Gd3ScO (Pm-3m)

The starting structure is a calculated one from the Alexandria database (agm001108838).

Structure relaxed by PBEsol in our DFT code. Relaxed separately: the hybrid HSE06 (our DFT code) and AM05+U (VASP; U = 6 eV on Gd f).

Computing times, on virtual CPUs of a shared AMD EPYC server
Method | k-points | One run
PBEsol (our DFT code) | 7×7×7 | 28 s on 1 CPU
AM05+U (VASP) | 7×7×7 | not given
HISS (our DFT code) | 6×6×6 | 47 s on 8 CPUs
HSE06 (our DFT code) | 6×6×6 | 60 s on 8 CPUs
One run is the wall time to compute the 5-atom cell from scratch, at fixed geometry with those k-points, plus any analysis of its bands, orbitals and charges, which differs between methods.

PBEsol: Without U the 4f levels lie too near the Fermi level. HSE06: An open 4f shell can settle in one of several states, which need not be the lowest. AM05+U: An open 4f shell can settle in one of several states. HSE06 tends to make a metal's bands too wide and its moments too large, so a GGA is often nearer to measurement. The density of states is a broadened average over interpolated bands, and can be 20% or more from the value at the Fermi level itself. Bulk Gd3ScO was computed with parallel spins. At its relaxed geometry under PBEsol, the lower of two antiparallel starts ends about 20 meV per magnetic atom lower, so the moment, gap and stability given are not the ground state's.

data_Gd3ScO
_symmetry_space_group_name_H-M 'Pm-3m'
_symmetry_Int_Tables_number 221
_cell_length_a 4.827
_cell_length_b 4.827
_cell_length_c 4.827
_cell_angle_alpha 90
_cell_angle_beta 90
_cell_angle_gamma 90
loop_
_atom_site_label
_atom_site_fract_x
_atom_site_fract_y
_atom_site_fract_z
O1 0.5 0.5 0.5
Sc1 0 0 0
Gd1 0 0.5 0.5

Property | PBEsol | HSE06 | AM05+U
Formation energy (eV/atom) | −1.181 | −1.087 | n/a
Spin moment per atom (μB) | 4.32 | 4.94 | 4.44
Volume per atom (Å³) | 22.49 | 24.73 | 23.06
Bulk modulus (GPa) | 69 | 68 | 68
Density of states at E_F (states/eV per atom) | 1.02 | 0.47 | 0.94

It has no band gap in PBEsol, and the states at the Fermi level are mainly Gd d and Sc d. It has none in HISS or HSE06 either.

At 0 K, PBEsol finds no imaginary vibration at the zone centre, though the machine-learned potential SevenNet-0 finds it unstable, with imaginary vibration at the zone centre (down to 172i cm⁻¹).